Relaxed structures: CuInO2

In CuInO2, one In atom in 7 was replaced by Fe, Te or Au. All runs used one cell of 28 atoms, in which the atoms and the lattice relaxed.

CuInO2 (R-3m), relaxed in LDA+U (SIESTA):
{"group": "R-3m", "cell": {"a": 3.284, "c": 17.251}, "sites": [["Cu", "3a", 0, 0, 0], ["In", "3b", 0, 0, 0.5], ["O", "6c", 0, 0, 0.1054]]}

Fe substituting for In in CuInO2 (R-3m), 1 in 7, spin-polarized, relaxed in r2SCAN (VASP):
{"group": "R-3", "cell": {"a": 8.66, "c": 17.342}, "sites": [["Cu", "3b", 0, 0, 0.5], ["Cu", "18f", 0.044, 0.8171, 0.1659], ["Fe", "3a", 0, 0, 0], ["In", "18f", 0.051, 0.8089, 0.6661], ["O", "6c", 0, 0, 0.3947], ["O", "18f", 0.0437, 0.8199, 0.0603], ["O", "18f", 0.0491, 0.811, 0.2719]]}

Fe substituting for In in CuInO2 (R-3m), 1 in 7, spin-polarized, relaxed in PBEsol (VASP):
{"group": "R-3", "cell": {"a": 8.654, "c": 17.27}, "sites": [["Cu", "3a", 0, 0, 0], ["Cu", "18f", 0.0443, 0.2281, 0.6656], ["Fe", "3b", 0, 0, 0.5], ["In", "18f", 0.051, 0.2421, 0.1661], ["O", "6c", 0, 0, 0.1051], ["O", "18f", 0.0437, 0.2241, 0.5604], ["O", "18f", 0.0492, 0.2382, 0.7714]]}

Te substituting for In in CuInO2 (R-3m), 1 in 7, relaxed in r2SCAN (VASP):
{"group": "R-3", "cell": {"a": 8.875, "c": 17.451}, "sites": [["Cu", "3b", 0, 0, 0.5], ["Cu", "18f", 0.0458, 0.8097, 0.167], ["In", "18f", 0.044, 0.8103, 0.6668], ["O", "6c", 0, 0, 0.3946], ["O", "18f", 0.0452, 0.8069, 0.2726], ["O", "18f", 0.0477, 0.8097, 0.0611], ["Te", "3a", 0, 0, 0]]}

Te substituting for In in CuInO2 (R-3m), 1 in 7, relaxed in PBEsol (VASP):
{"group": "R-3", "cell": {"a": 8.87, "c": 17.379}, "sites": [["Cu", "3a", 0, 0, 0], ["Cu", "18f", 0.0457, 0.236, 0.6671], ["In", "18f", 0.0442, 0.2338, 0.1668], ["O", "6c", 0, 0, 0.1051], ["O", "18f", 0.0452, 0.2384, 0.7724], ["O", "18f", 0.0477, 0.2379, 0.5616], ["Te", "3b", 0, 0, 0.5]]}

Au substituting for In in CuInO2 (R-3m), 1 in 7, spin-polarized, relaxed in r2SCAN (VASP):
{"group": "R-3", "cell": {"a": 8.783, "c": 17.374}, "sites": [["Au", "3b", 0, 0, 0.5], ["Cu", "3a", 0, 0, 0], ["Cu", "18f", 0.048, 0.239, 0.6666], ["In", "18f", 0.0471, 0.2378, 0.1666], ["O", "6c", 0, 0, 0.1056], ["O", "18f", 0.0474, 0.2374, 0.772], ["O", "18f", 0.0496, 0.2469, 0.5621]]}

Au substituting for In in CuInO2 (R-3m), 1 in 7, spin-polarized, relaxed in PBEsol (VASP):
{"group": "R-3", "cell": {"a": 8.776, "c": 17.298}, "sites": [["Au", "3b", 0, 0, 0.5], ["Cu", "3a", 0, 0, 0], ["Cu", "18f", 0.0487, 0.2402, 0.6665], ["In", "18f", 0.0473, 0.2379, 0.1667], ["O", "6c", 0, 0, 0.1055], ["O", "18f", 0.0476, 0.2376, 0.7717], ["O", "18f", 0.0496, 0.2463, 0.5621]]}

Au substituting for In in CuInO2 (R-3m), 1 in 7, spin-polarized, relaxed in LDA+U (SIESTA):
{"group": "R-3", "cell": {"a": 8.701, "c": 17.244}, "sites": [["Au", "3a", 0, 0, 0], ["Cu", "3b", 0, 0, 0.5], ["Cu", "18f", 0.048, 0.8106, 0.1665], ["In", "18f", 0.0472, 0.8093, 0.6666], ["O", "6c", 0, 0, 0.3946], ["O", "18f", 0.0476, 0.8101, 0.2719], ["O", "18f", 0.0489, 0.8055, 0.0617]]}
